Relaxed structures: Hf3Zr2N5

One point defect at a time was put into Hf3Zr2N5: N vacancy (next to 2 Hf and 4 Zr); Hf-on-Zr antisite. The perfect cell has 30 atoms. Its lattice was held, and the atoms relaxed.

Hf3Zr2N5 (C2/m), relaxed in PBEsol (Quantum ESPRESSO):
{"group": "C2/m", "cell": {"a": 10.595, "b": 3.195, "c": 7.836, "beta": 119.52}, "sites": [["Hf", "2b", 0, 0.5, 0], ["Hf", "4i", 0.1968, 0.5, 0.7964], ["N", "2d", 0, 0.5, 0.5], ["N", "4i", 0.1027, 0, 0.9046], ["N", "4i", 0.2, 0.5, 0.2913], ["Zr", "4i", 0.1027, 0, 0.4017]]}

A neutral N vacancy (next to 2 Hf and 4 Zr) in Hf3Zr2N5 (C2/m), 30-atom cell, relaxed in PBEsol (Quantum ESPRESSO):
{"group": "C2/m", "cell": {"a": 10.595, "b": 9.585, "c": 7.836, "beta": 119.52}, "sites": [["Hf", "2b", 0, 0.5, 0], ["Hf", "4g", 0, 0.1695, 0], ["Hf", "4i", 0.2009, 0.5, 0.8045], ["Hf", "8j", 0.1976, 0.1676, 0.7952], ["N", "4h", 0, 0.1658, 0.5], ["N", "4i", 0.1013, 0, 0.9042], ["N", "4i", 0.2008, 0.5, 0.291], ["N", "8j", 0.1034, 0.3327, 0.9051], ["N", "8j", 0.2002, 0.1658, 0.2917], ["Zr", "4i", 0.1037, 0, 0.4024], ["Zr", "8j", 0.1042, 0.3305, 0.3989]]}

A neutral Hf-on-Zr antisite in Hf3Zr2N5 (C2/m), 30-atom cell, relaxed in PBEsol (Quantum ESPRESSO):
30
Lattice="5.2977 -4.7924 -0.0032 5.2977 4.7924 -0.0032 -3.857 0 6.8206" pbc="T T T"
Hf 5.305 -3.195 0.005
Hf 5.296 -0.002 0.003
Hf 5.296 3.197 0.003
N 3.84 -1.603 0.645
N 9.138 0.006 0.642
N 3.842 1.597 0.646
Hf 7.729 -1.596 1.38
Hf 2.431 -0.002 1.383
Hf 7.719 1.597 1.38
N 1 -1.594 1.985
N 6.298 -0.003 1.981
N 1 1.597 2.022
Zr 4.823 -1.581 2.733
Zr -0.475 -0.017 2.736
Zr 4.843 1.597 2.732
N 3.376 -3.195 3.399
N 3.341 0.027 3.422
N 3.341 3.168 3.422
Zr 1.902 -1.61 4.078
Zr 7.199 0.013 4.074
Hf 1.903 1.597 4.078
N 5.769 -1.624 4.816
N 0.472 0.026 4.82
N 5.74 1.597 4.835
Hf -0.975 -1.587 5.43
Hf 4.323 -0.01 5.427
Hf -0.995 1.597 5.433
N 2.889 1.597 6.135
N 2.895 -1.594 6.166
N -2.403 -0.003 6.17
